Na2FeBr4 (Cmmm)

The starting structure is a calculated one, made by putting other elements into a structure from the Materials Project or the Crystallography Open Database and relaxing it with the learned potential PET-OMat.

Method
Our DFT code relaxed the cell in HSE06, with our DFT code's soft PAW datasets, plane waves to 420 eV, Gaussian smearing of 0.02 eV. A copy was also relaxed with the machine-learned potential MACE-MPA-0 and PBEsol (our DFT code).

Computing times, on virtual CPUs of a shared AMD EPYC server
Method | k-points | One run
HSE06 (our DFT code) | 5×5×9 | 69 s on 8 CPUs
HSE06 (VASP) | 2×2×3 | not given
PBEsol (our DFT code) | 5×5×9 | 46 s on 1 CPU
r2SCAN (our DFT code) | 5×5×9 | 47 s on 2 CPUs
r2SCAN+rVV10 (our DFT code) | 5×5×9 | 57 s on 1 CPU
TASK (VASP) | 5×5×9 | not given
M06-SX (VASP) | 2×2×4 | not given
MACE-MPA-0 | n/a | under 1 s on 1 CPU
PBEsol+DMFT (w2dynamics) | 8×6×6 | not given
One run is the wall time to compute the 7-atom cell from scratch, at fixed geometry with those k-points, plus any analysis of its bands, orbitals and charges, which differs between methods. Semilocal runs correct the energies, forces and stresses of HSE06 (VASP) for a coarse k-mesh, and a single run's time leaves them out. DMFT's k-points and times are for primitive cells, which can have fewer atoms, and one run covers its bands and all the iterations of its loop.

HSE06 often misses the gap of magnetic compounds like this one. The formation energy's elemental references include the Br2 molecule. The density of states is a broadened average over interpolated bands, and can be 20% or more from the value at the Fermi level itself. Bulk Na2FeBr4 was computed with parallel spins. At its relaxed geometry under PBEsol, the lower of two antiparallel starts ends within 15 meV per magnetic atom, so the true order is left open.

Structure
data_Na2FeBr4
_symmetry_space_group_name_H-M 'Cmmm'
_symmetry_Int_Tables_number 65
_cell_length_a 8.657
_cell_length_b 11.67
_cell_length_c 4.019
_cell_angle_alpha 90
_cell_angle_beta 90
_cell_angle_gamma 90
loop_
_atom_site_label
_atom_site_fract_x
_atom_site_fract_y
_atom_site_fract_z
Na1 0.25 0.25 0
Fe1 0 0.5 0.5
Br1 0.2913 0 0
Br2 0 0.2746 0.5

Na has 6 Br at 2.94 to 2.97 Å; Fe has 6 Br at 2.63 to 2.70 Å.

Properties
Formation energy (eV/atom): HSE06 gives −1.453, MACE-MPA-0 gives −1.207, PBEsol gives −1.148
Bulk modulus (GPa): MACE-MPA-0 gives 18, PBEsol gives 17
Density of states within 0.4 eV of E_F (states/eV per atom): PBEsol gives 0.47
Shear modulus (GPa): MACE-MPA-0 gives 9, PBEsol gives 10

Local-orbital LDA in the program CP2K has no result, as it didn't converge within the allowed steps.

Stability
At 0 K, PBEsol finds no imaginary vibration at the zone centre.